CoNi8CuSn2 (P3m1)

This crystal was derived from PdNi8CuSn2 (P3m1; itself made from Ni3Sn by substitution) by replacing Pd by Co.

How was it computed?
r2SCAN: meta-GGA DFT (our DFT code), gave the structure
PBEsol: plane-wave DFT (our DFT code), relaxed for itself

Computing times, on virtual CPUs of a shared AMD EPYC server
Method | k-points | One run
r2SCAN (our DFT code) | 9×9×3 | 3.7 min on 2 CPUs
r2SCAN (VASP) | 9×9×3 | not given
PBEsol (our DFT code) | 9×9×3 | 2.5 min on 1 CPU
mBEEF (VASP) | 9×9×3 | not given
r2SCAN+rVV10 (our DFT code) | 9×9×3 | 78 s on 2 CPUs
HSE06 (our DFT code) | 9×9×3 | 3.2 min on 16 CPUs
HISS (our DFT code) | 9×9×3 | 3.3 min on 16 CPUs
One run is the wall time to compute the 12-atom cell from scratch, at fixed geometry with those k-points, plus any analysis of its bands, orbitals and charges, which differs between methods.

A machine-learned potential finds that this structure, once disturbed, distorts and gains at least 65 meV per atom. r2SCAN tends to overstate a metal's moments. The density of states is a broadened average over interpolated bands, and can be 20% or more from the value at the Fermi level itself. Bulk CoNi8CuSn2 was computed with parallel spins. At its relaxed geometry under PBEsol, one antiparallel start ends within 15 meV per magnetic atom, so the true order is left open. That test may not hold for r2SCAN, which finds much larger moments.

Where are the atoms?
The crystal is trigonal, P3m1 (No. 156), with a = 4.076 Å, c = 10.127 Å. Its sites are Ni 1b (1/3, 2/3, 0.8348), 1a (0, 0, 0.7517), 1a (0, 0, 0.4935), 1b (1/3, 2/3, 0.5707), 1c (2/3, 1/3, 0.4062), 1c (2/3, 1/3, 0.1719), 1a (0, 0, 0.2610), 1b (1/3, 2/3, 0.0988); Cu 1c (2/3, 1/3, 0.9115); Co 1b (1/3, 2/3, 0.3340); Sn 1a (0, 0, 0.0083), 1c (2/3, 1/3, 0.6575).

What does the calculation predict?
Formation energy (eV/atom): r2SCAN gives 0.026, PBEsol gives −0.011
Spin moment per atom (μB): r2SCAN gives 0.34, PBEsol gives 0.26
Volume per atom (Å³): r2SCAN gives 12.14, PBEsol gives 11.97
Density of states within 0.4 eV of E_F (states/eV per atom): r2SCAN gives 0.87, PBEsol gives 1.10

It has no band gap in r2SCAN, and the states at the Fermi level are mainly Ni d.

What is known of its stability?
At 0 K, the machine-learned potential MACE-MPA-0 finds it unstable against strain. In r2SCAN it is unstable against its elements.